Relaxed structures: SnSi5

The amount of P in SnSi5 was varied, by putting it in place of one Si atom (site 3 of 5) in cells of 48 and 12 atoms. In each cell the atoms and the lattice relaxed.

P substituting for Si (site 3 of 5) in SnSi5 (P-3m1), 2.5% P, relaxed in PBEsol (Quantum ESPRESSO):
{"group": "P3m1", "cell": {"a": 7.898, "c": 19.574}, "sites": [["P", "1a", 0, 0, 0.1402], ["Si", "1a", 0, 0, 0.0211], ["Si", "1a", 0, 0, 0.4815], ["Si", "1a", 0, 0, 0.7032], ["Si", "1a", 0, 0, 0.8232], ["Si", "1b", "1/3", "2/3", 0.177], ["Si", "1b", "1/3", "2/3", 0.2966], ["Si", "1b", "1/3", "2/3", 0.5182], ["Si", "1b", "1/3", "2/3", 0.8605], ["Si", "1b", "1/3", "2/3", 0.9811], ["Si", "3d", 0.0008, 0.5004, 0.0185], ["Si", "3d", 0.0019, 0.501, 0.1386], ["Si", "3d", 0.3317, 0.1659, 0.8619], ["Si", "3d", 0.3323, 0.1661, 0.2954], ["Si", "3d", 0.3329, 0.1665, 0.9832], ["Si", "3d", 0.3338, 0.1669, 0.5181], ["Si", "3d", 0.3352, 0.1676, 0.1756], ["Si", "3d", 0.5001, 0.0001, 0.4809], ["Si", "3d", 0.5002, 0.0004, 0.7039], ["Si", "3d", 0.5003, 0.0006, 0.824], ["Sn", "1a", 0, 0, 0.3491], ["Sn", "1b", "1/3", "2/3", 0.6509], ["Sn", "3d", 0.3337, 0.1669, 0.6505], ["Sn", "3d", 0.5003, 0.0006, 0.3484]]}

P substituting for Si (site 3 of 5) in SnSi5 (P-3m1), 10% P, relaxed in PBEsol (Quantum ESPRESSO):
12
Lattice="1.9881 -3.4434 0 1.9881 3.4434 0 0 0 19.1628" pbc="T T T"
Si 1.988 -1.148 0.438
P 1.988 -1.148 2.696
Si 1.988 1.148 3.222
Si 1.988 1.148 5.56
Sn 1.988 -1.148 6.571
Si 1.988 -1.148 9.169
Si 1.988 1.148 9.887
Sn 1.988 1.148 12.483
Si 1.988 -1.148 13.509
Si 1.988 -1.148 15.862
Si 1.988 1.148 16.6
Si 1.988 1.148 18.98
